Relaxed structures: WVSe4

In WVSe4, the spins of the V atoms were started parallel, alternating in sign from one plane of V to the next, or absent. Indices refer to the conventional cell of the ordered crystal (P21/c). The atoms, the lattice and the sizes of the moments relaxed in each state.

WVSe4 (P21/c), spins alternating (001) planes, relaxed in PBEsol (GPAW):
{"group": "P2_1/c", "cell": {"a": 6.552, "b": 5.492, "c": 7.059, "beta": 117.68}, "sites": [["Se", "4e", 0.1814, 0.2058, 0.354], ["Se", "4e", 0.3272, 0.7047, 0.1469], ["V", "2b", 0.5, 0, 0], ["W", "2a", 0, 0, 0]]}

WVSe4 (P21/c), no spin, relaxed in PBEsol (GPAW):
{"group": "P2_1/c", "cell": {"a": 6.526, "b": 5.5, "c": 7.043, "beta": 117.61}, "sites": [["Se", "4e", 0.182, 0.2056, 0.3544], ["Se", "4e", 0.3284, 0.7051, 0.1489], ["V", "2b", 0.5, 0, 0], ["W", "2a", 0, 0, 0]]}
